Computed properties of W2HfTiO8 (Pmmm)

W2HfTiO8 was modelled from WTiO4 (Cmmm; itself made from TiO2 by substitution) by making a 1 + 1 superlattice of Ti and Hf (100) planes ({110} on the underlying tetragonal axes).

How was it computed?
PBE: plane-wave DFT (GPAW), gave the structure
PET-OMAD-S: machine-learned potential, relaxed for itself

Computing times, on virtual CPUs of a shared server
Method | k-points | One run
PBE (GPAW) | 12×5×5 | 2.8 min on 8 CPUs
r2SCAN (VASP) | 12×5×5 | not given
PET-OMAD-S | n/a | under 1 s on 1 CPU
One run is the wall time to compute the 12-atom cell from scratch, at fixed geometry with those k-points, plus any analysis of its bands, orbitals and charges, which differs between methods.

A machine-learned potential finds that this structure, once disturbed, distorts and gains at least 7 meV per atom. The density of states is a broadened average over interpolated bands, and can be 20% or more from the value at the Fermi level itself.

What does the calculation predict?
Method | Formation energy (eV/atom) | Volume per atom (Å³) | Density of states within 0.4 eV of E_F (states/eV per atom)
PBE | −2.405 | 11.70 | 0.61
PET-OMAD-S | n/a | 11.32 | n/a

It has no band gap in PBE, and the states at the Fermi level are mainly W d and Ti d.

What is known of its stability?
At 0 K, PET-OMAD-S finds it unstable, with imaginary vibration in a supercell of 24 atoms (down to 262i cm⁻¹).

Where are the atoms?
The crystal is orthorhombic (Pmmm). Its primitive cell in JSON:
{"lattice_angstrom": [[0.0, 2.9695, 0.0], [0.0, 0.0, 6.772], [6.9806, 0.0, 0.0]], "species": ["O", "O", "O", "O", "O", "O", "O", "O", "Hf", "Ti", "W", "W"], "fractional": [[0.5, 0.2941, 0.0], [0.5, 0.7914, 0.5], [0.0, 0.0, 0.2006], [0.0, 0.5, 0.7035], [0.0, 0.0, 0.7994], [0.0, 0.5, 0.2965], [0.5, 0.2086, 0.5], [0.5, 0.7059, 0.0], [0.0, 0.0, 0.5], [0.0, 0.5, 0.0], [0.5, 0.0, 0.0], [0.5, 0.5, 0.5]]}